Relaxed structures: Ti6IrPd

In Ti6IrPd, every Pd atom was replaced by Ni, Cu or Pt. Each began in the structure of Ti6IrPd, and the atoms and the lattice relaxed within its symmetry.

Ti6IrPd (Pm-3), relaxed in PBEsol (VASP):
{"group": "Pm-3", "cell": {"a": 4.972}, "sites": [["Ir", "1a", 0, 0, 0], ["Pd", "1b", 0.5, 0.5, 0.5], ["Ti", "6f", 0, 0.5, 0.2482]]}

Ti6IrNi (Pm-3), relaxed in PBEsol (VASP):
{"group": "Pm-3", "cell": {"a": 4.914}, "sites": [["Ir", "1a", 0, 0, 0], ["Ni", "1b", 0.5, 0.5, 0.5], ["Ti", "6f", 0, 0.5, 0.2542]]}

Ti6IrCu (Pm-3), relaxed in r2SCAN (VASP):
{"group": "Pm-3", "cell": {"a": 4.992}, "sites": [["Cu", "1b", 0.5, 0.5, 0.5], ["Ir", "1a", 0, 0, 0], ["Ti", "6f", 0, 0.5, 0.25]]}

Ti6IrPt (Pm-3), relaxed in PBEsol (VASP):
{"group": "Pm-3", "cell": {"a": 4.966}, "sites": [["Ir", "1a", 0, 0, 0], ["Pt", "1b", 0.5, 0.5, 0.5], ["Ti", "6f", 0, 0.5, 0.2494]]}
